Relaxed structures: ZnTe

Shear strain was applied to ZnTe between [110] and [001]. The strain is the decrease of the right angle between them, in hundredths of a radian. Only the atoms relaxed in the strained cells.

ZnTe (P42/mnm), relaxed in HSE06 (VASP):
{"group": "P4_2/mnm", "cell": {"a": 7.483, "c": 4.363}, "sites": [["Te", "4g", 0.1867, 0.8133, 0], ["Zn", "4f", 0.173, 0.173, 0]]}

ZnTe (P42/mnm), relaxed in r2SCAN (VASP):
{"group": "P4_2/mnm", "cell": {"a": 7.439, "c": 4.344}, "sites": [["Te", "4g", 0.1887, 0.8113, 0], ["Zn", "4f", 0.1709, 0.1709, 0]]}

ZnTe (P42/mnm), relaxed in PBEsol+U (VASP):
{"group": "P4_2/mnm", "cell": {"a": 7.359, "c": 4.298}, "sites": [["Te", "4g", 0.1879, 0.8121, 0], ["Zn", "4f", 0.1716, 0.1716, 0]]}

ZnTe (P42/mnm), relaxed in r2SCAN+D3(BJ) (VASP):
{"group": "P4_2/mnm", "cell": {"a": 7.389, "c": 4.332}, "sites": [["Te", "4g", 0.1881, 0.8119, 0], ["Zn", "4f", 0.1729, 0.1729, 0]]}

ZnTe (P42/mnm), +1.5% shear strain between [110] and [001], relaxed in HSE06 (VASP):
{"group": "C2/m", "cell": {"a": 10.583, "b": 10.583, "c": 4.364, "beta": 90.86}, "sites": [["Te", "4g", 0, 0.1867, 0], ["Te", "4i", 0.1866, 0.5, 0.4936], ["Zn", "4h", 0, 0.327, 0.5], ["Zn", "4i", 0.173, 0, 0.0031]]}

ZnTe (P42/mnm), +1.5% shear strain between [110] and [001], relaxed in PBEsol (GPAW):
{"group": "C2/m", "cell": {"a": 10.434, "b": 10.434, "c": 4.3, "beta": 90.86}, "sites": [["Te", "4g", 0, 0.1868, 0], ["Te", "4i", 0.1868, 0.5, 0.4949], ["Zn", "4h", 0, 0.3275, 0.5], ["Zn", "4i", 0.1726, 0, 0.0013]]}

ZnTe (P42/mnm), +1.5% shear strain between [110] and [001], relaxed in r2SCAN (VASP):
{"group": "C2/m", "cell": {"a": 10.519, "b": 10.519, "c": 4.345, "beta": 90.86}, "sites": [["Te", "4g", 0, 0.1885, 0], ["Te", "4i", 0.1885, 0.5, 0.4922], ["Zn", "4h", 0, 0.329, 0.5], ["Zn", "4i", 0.171, 0, 0.0047]]}

ZnTe (P42/mnm), +3% shear strain between [110] and [001], relaxed in HSE06 (VASP):
{"group": "C2/m", "cell": {"a": 10.584, "b": 10.583, "c": 4.364, "beta": 91.72}, "sites": [["Te", "4g", 0, 0.1867, 0], ["Te", "4i", 0.1866, 0.5, 0.4906], ["Zn", "4h", 0, 0.3269, 0.5], ["Zn", "4i", 0.1731, 0, 0.002]]}

ZnTe (P42/mnm), +3% shear strain between [110] and [001], relaxed in PBEsol (GPAW):
{"group": "C2/m", "cell": {"a": 10.435, "b": 10.434, "c": 4.3, "beta": 91.72}, "sites": [["Te", "4g", 0, 0.1868, 0], ["Te", "4i", 0.1867, 0.5, 0.4897], ["Zn", "4h", 0, 0.3274, 0.5], ["Zn", "4i", 0.1726, 0, 0.0026]]}

ZnTe (P42/mnm), +3% shear strain between [110] and [001], relaxed in r2SCAN (VASP):
{"group": "C2/m", "cell": {"a": 10.52, "b": 10.519, "c": 4.345, "beta": 91.72}, "sites": [["Te", "4g", 0, 0.1887, 0], ["Te", "4i", 0.1885, 0.5, 0.4884], ["Zn", "4h", 0, 0.3291, 0.5], ["Zn", "4i", 0.1709, 0, 0.0046]]}

ZnTe (P42/mnm), +4.5% shear strain between [110] and [001], relaxed in HSE06 (VASP):
{"group": "C2/m", "cell": {"a": 10.585, "b": 10.583, "c": 4.365, "beta": 92.58}, "sites": [["Te", "4g", 0, 0.1866, 0], ["Te", "4i", 0.1863, 0.5, 0.4859], ["Zn", "4h", 0, 0.3268, 0.5], ["Zn", "4i", 0.1732, 0, 0.003]]}

ZnTe (P42/mnm), +4.5% shear strain between [110] and [001], relaxed in PBEsol (GPAW):
{"group": "C2/m", "cell": {"a": 10.436, "b": 10.434, "c": 4.301, "beta": 92.58}, "sites": [["Te", "4g", 0, 0.1867, 0], ["Te", "4i", 0.1864, 0.5, 0.4845], ["Zn", "4h", 0, 0.3273, 0.5], ["Zn", "4i", 0.1727, 0, 0.0039]]}

ZnTe (P42/mnm), +4.5% shear strain between [110] and [001], relaxed in r2SCAN (VASP):
{"group": "C2/m", "cell": {"a": 10.522, "b": 10.519, "c": 4.346, "beta": 92.58}, "sites": [["Te", "4g", 0, 0.1885, 0], ["Te", "4i", 0.1882, 0.5, 0.4838], ["Zn", "4h", 0, 0.329, 0.5], ["Zn", "4i", 0.171, 0, 0.0055]]}

ZnTe (P42/mnm), +4.5% shear strain between [110] and [001], relaxed in PBEsol+U (VASP):
{"group": "C2/m", "cell": {"a": 10.409, "b": 10.406, "c": 4.299, "beta": 92.58}, "sites": [["Te", "4g", 0, 0.1877, 0], ["Te", "4i", 0.1873, 0.5, 0.4841], ["Zn", "4h", 0, 0.3282, 0.5], ["Zn", "4i", 0.1719, 0, 0.0046]]}

ZnTe (P42/mnm), +4.5% shear strain between [110] and [001], relaxed in r2SCAN+D3(BJ) (VASP):
{"group": "C2/m", "cell": {"a": 10.455, "b": 10.452, "c": 4.334, "beta": 92.58}, "sites": [["Te", "4g", 0, 0.1878, 0], ["Te", "4i", 0.1875, 0.5, 0.485], ["Zn", "4h", 0, 0.3269, 0.5], ["Zn", "4i", 0.1731, 0, 0.0035]]}
